Relaxed structures: Al3N2P

In Al3N2P, one Al atom in 18 (site 3 of 6) was replaced by Sc, Fe or Zn. All runs used one cell of 36 atoms, in which the atoms and the lattice relaxed.

Al3N2P (P3m1), relaxed in PBE (VASP):
{"group": "P3m1", "cell": {"a": 3.353, "c": 16.643}, "sites": [["Al", "1a", 0, 0, 0.1788], ["Al", "1a", 0, 0, 0.4686], ["Al", "1a", 0, 0, 0.8246], ["Al", "1b", "1/3", "2/3", 0.0332], ["Al", "1b", "1/3", "2/3", 0.3238], ["Al", "1b", "1/3", "2/3", 0.6787], ["N", "1a", 0, 0, 0.2932], ["N", "1b", "1/3", "2/3", 0.1483], ["N", "1b", "1/3", "2/3", 0.4383], ["N", "1b", "1/3", "2/3", 0.7936], ["P", "1a", 0, 0, 0.6117], ["P", "1a", 0, 0, 0.967]]}

Sc substituting for Al (site 3 of 6) in Al3N2P (P3m1), 1 in 18, relaxed in PBE (VASP):
{"group": "P31m", "cell": {"a": 5.863, "c": 16.594}, "sites": [["Al", "1a", 0, 0, 0.1821], ["Al", "1a", 0, 0, 0.8241], ["Al", "2b", "1/3", "2/3", 0.1763], ["Al", "2b", "1/3", "2/3", 0.4686], ["Al", "2b", "1/3", "2/3", 0.8259], ["Al", "3c", 0, 0.6528, 0.3222], ["Al", "3c", 0, 0.6667, 0.6799], ["Al", "3c", 0, 0.6705, 0.0335], ["N", "1a", 0, 0, 0.2991], ["N", "2b", "1/3", "2/3", 0.2901], ["N", "3c", 0, 0.6356, 0.4362], ["N", "3c", 0, 0.6658, 0.7953], ["N", "3c", 0, 0.6704, 0.1491], ["P", "1a", 0, 0, 0.6127], ["P", "1a", 0, 0, 0.9664], ["P", "2b", "1/3", "2/3", 0.6137], ["P", "2b", "1/3", "2/3", 0.9697], ["Sc", "1a", 0, 0, 0.4587]]}

Fe substituting for Al (site 3 of 6) in Al3N2P (P3m1), 1 in 18, spin-polarized, relaxed in PBE (VASP):
{"group": "P31m", "cell": {"a": 5.77, "c": 16.826}, "sites": [["Al", "1a", 0, 0, 0.1808], ["Al", "1a", 0, 0, 0.826], ["Al", "2b", "1/3", "2/3", 0.1798], ["Al", "2b", "1/3", "2/3", 0.4676], ["Al", "2b", "1/3", "2/3", 0.824], ["Al", "3c", 0, 0.3236, 0.6804], ["Al", "3c", 0, 0.3339, 0.034], ["Al", "3c", 0, 0.3362, 0.3264], ["Fe", "1a", 0, 0, 0.4672], ["N", "1a", 0, 0, 0.2935], ["N", "2b", "1/3", "2/3", 0.2914], ["N", "3c", 0, 0.3314, 0.7944], ["N", "3c", 0, 0.3329, 0.1466], ["N", "3c", 0, 0.3564, 0.438], ["P", "1a", 0, 0, 0.6027], ["P", "1a", 0, 0, 0.9665], ["P", "2b", "1/3", "2/3", 0.6137], ["P", "2b", "1/3", "2/3", 0.9655]]}

Zn substituting for Al (site 3 of 6) in Al3N2P (P3m1), 1 in 18, relaxed in PBE (VASP):
{"group": "P31m", "cell": {"a": 5.771, "c": 16.894}, "sites": [["Al", "1a", 0, 0, 0.1806], ["Al", "1a", 0, 0, 0.8241], ["Al", "2b", "1/3", "2/3", 0.1795], ["Al", "2b", "1/3", "2/3", 0.4648], ["Al", "2b", "1/3", "2/3", 0.8258], ["Al", "3c", 0, 0.665, 0.3258], ["Al", "3c", 0, 0.6663, 0.6816], ["Al", "3c", 0, 0.6682, 0.034], ["N", "1a", 0, 0, 0.2923], ["N", "2b", "1/3", "2/3", 0.2905], ["N", "3c", 0, 0.6424, 0.4367], ["N", "3c", 0, 0.6651, 0.7952], ["N", "3c", 0, 0.6676, 0.146], ["P", "1a", 0, 0, 0.6135], ["P", "1a", 0, 0, 0.9649], ["P", "2b", "1/3", "2/3", 0.6118], ["P", "2b", "1/3", "2/3", 0.9663], ["Zn", "1a", 0, 0, 0.4695]]}
